Trigonal Na2NbAsO6 from first principles

Na2NbAsO6 was modelled from Na2NbNO6 (R32; itself made from LiNO3 by substitution) by replacing N by As.

Method
The geometry is from PBEsol (Quantum ESPRESSO, 40 Ry cutoff) under symmetry constraints. Single-point runs followed with the hybrid PBE0 (VASP). Values from the machine-learned potential MACE-MPA-0+D3(BJ) follow a separate relaxation.

Computing times, on virtual CPUs of a shared server
Method | k-points | One run
PBEsol (Quantum ESPRESSO) | 6×6×6 | 3.8 min on 2 CPUs
r2SCAN (VASP) | 6×6×6 | not given
PBE0 (VASP) | 3×3×3 | not given
MACE-MPA-0+D3(BJ) | n/a | under 1 s on 1 CPU
One run is the wall time to compute the 10-atom cell from scratch, at fixed geometry with those k-points, plus any analysis of its bands, orbitals and charges, which differs between methods.

A machine-learned potential finds that this structure, once disturbed, distorts and gains at least 279 meV per atom. The PBE0 k-mesh misses a band edge, which was reached by a step of 0.10 eV along the PBEsol bands.

Structure
data_Na2NbAsO6
_symmetry_space_group_name_H-M 'R32'
_symmetry_Int_Tables_number 155
_cell_length_a 5.668
_cell_length_b 5.668
_cell_length_c 15.091
_cell_angle_alpha 90
_cell_angle_beta 90
_cell_angle_gamma 120
loop_
_atom_site_label
_atom_site_fract_x
_atom_site_fract_y
_atom_site_fract_z
As1 0 0 0.5
O1 0 0.317 0
O2 0 0.704 0.5
Na1 0 0 0.2542
Nb1 0 0 0

Properties
Property | PBEsol | PBE0 | MACE-MPA-0+D3(BJ)
Band gap (eV) | 1.64 | 3.93 | n/a
Formation energy (eV/atom) | −1.597 | n/a | −1.728
Volume per atom (Å³) | 14.00 | n/a | 13.96
Harmonic-mean electron mass (m_e) | 0.613 | n/a | n/a

In PBEsol the gap is indirect; the valence edge is mainly O p. RevPBE in the program VASP disagrees on the volume per atom, giving 16.41 Å³. Local-orbital PBE in the program CP2K disagrees on the volume per atom, giving 15.15 Å³.

Stability
At 0 K, MACE-MPA-0+D3(BJ) finds it unstable, with imaginary vibration at the zone centre (down to 271i cm⁻¹).